Monoclinic Pb4CdSe2STe2 from first principles

This crystal was modelled from Pb4SnSe3Te2 (R-3m; itself made from Pb4SnSe5 by substitution) by replacing Sn by Cd, then replacing 33.3% of the Se by S in an ordered pattern.

HSE06: hybrid DFT (our DFT code), gave the structure
r2SCAN: meta-GGA DFT (our DFT code), relaxed for itself

Computing times, on virtual CPUs of a shared AMD EPYC server
Method | k-points | One run
HSE06 (our DFT code) | 5×3×5 | 5.4 min on 16 CPUs
r2SCAN (our DFT code) | 5×3×5 | 4.3 min on 2 CPUs
r2SCAN+rVV10 (our DFT code) | 5×3×5 | 1.7 min on 8 CPUs
HSE12 (our DFT code) | 3×2×3 | 2 min on 4 CPUs
One run is the wall time to compute the 20-atom cell from scratch, at fixed geometry with those k-points, plus any analysis of its bands, orbitals and charges, which differs between methods.

Spin-orbit coupling is left out of the properties listed below, though the crystal holds Pb and Te. The formation energy's elemental references include the S8 molecule.

The crystal is monoclinic, Cm (No. 8), with a = 35.815 Å, b = 4.358 Å, c = 7.552 Å, β = 94.0°. Its sites are S 2a (0.5411, 0, 0.849), 2a (0.2477, 0, 0.747); Se 2a (0.0391, 0, 0.343), 2a (0.7488, 0, 0.250), 2a (0.4573, 0, 0.148), 2a (0.9600, 0, 0.657); Cd 2a (0.0032, 0, 0.992), 2a (0.5032, 0, 0.515); Te 2a (0.1459, 0, 0.047), 2a (0.6439, 0, 0.548), 2a (0.8538, 0, 0.952), 2a (0.3514, 0, 0.449); Pb 2a (0.9107, 0, 0.299), 2a (0.4103, 0, 0.806), 2a (0.2987, 0, 0.097), 2a (0.7983, 0, 0.600), 2a (0.7034, 0, 0.893), 2a (0.2020, 0, 0.411), 2a (0.0902, 0, 0.705), 2a (0.5912, 0, 0.192).

Property | Method and value
Band gap (eV) | HSE06 gives 1.04, r2SCAN gives 0.88
Formation energy (eV/atom) | HSE06 gives −0.515, r2SCAN gives −0.578
Volume per atom (Å³) | HSE06 gives 29.40, r2SCAN gives 29.49

In HSE06 the gap is nearly direct in this ordered cell. Local-orbital PBEsol in the program CP2K disagrees on the band gap, giving 0.44 eV. PBEsol in our DFT code disagrees on the band gap, giving 0.47 eV.

At 0 K, the machine-learned potential SevenNet-0 finds no imaginary vibration in a supercell of 40 atoms.